Computed properties of Ga6TeS2Se3 (P321)

This crystal was built from Ga2TeSe (P-6m2; itself made from InSe by substitution) by replacing 66.7% of the Te by S in an ordered pattern.

How was it computed?
We optimised the atoms and lattice with plane-wave PBE+D3(BJ) in GPAW, keeping the symmetry. We then ran the hybrid PBE0 (VASP) on the result. For comparison we relaxed it with the machine-learned potential PET-OMAD-S+D3(BJ).

Computing times, on virtual CPUs of a shared server
Method | k-points | One run
PBE+D3(BJ) (GPAW) | 4×4×1 | 3.4 min on 2 CPUs
TASK (GPAW) | 4×4×1 | 8.3 min on 6 CPUs
PBE0 (VASP) | 2×2×1 | not given
PET-OMAD-S+D3(BJ) | n/a | under 1 s on 1 CPU
One run is the wall time to compute the 24-atom cell from scratch, at fixed geometry with those k-points, plus any analysis of its bands, orbitals and charges, which differs between methods.

Spin-orbit coupling is left out of the properties listed below, though the crystal holds Te. The formation energy's elemental references include the S8 molecule.

Where are the atoms?
Trigonal, P321 (No. 150), with a = 6.524 Å, c = 16.030 Å
Ga 6g (0.3157, 0.3279, 0.4236), 2d (1/3, 2/3, 0.0750), 2d (2/3, 1/3, 0.0779), 2c (0, 0, 0.0763)
Se 6g (0.0032, 0.3344, 0.1508)
S 2d (1/3, 2/3, 0.3613), 2c (0, 0, 0.3549)
Te 2d (2/3, 1/3, 0.3379)

What does the calculation predict?
Band gap (eV): PBE+D3(BJ) gives 1.02, PBE0 gives 2.58
Formation energy (eV/atom): PBE+D3(BJ) gives −0.571, PET-OMAD-S+D3(BJ) gives −0.536
Volume per atom (Å³): PBE+D3(BJ) gives 24.62, PET-OMAD-S+D3(BJ) gives 22.93
Bulk modulus (GPa): PET-OMAD-S+D3(BJ) gives 36

In PBE+D3(BJ) the gap is direct in this ordered cell.

What is known of its stability?
At 0 K, PET-OMAD-S+D3(BJ) finds no imaginary vibration at the zone centre. Its PBE+D3(BJ) energy of mixing from Ga2TeSe and Ga2SSe in the P-6m2 structure is −6 meV/atom.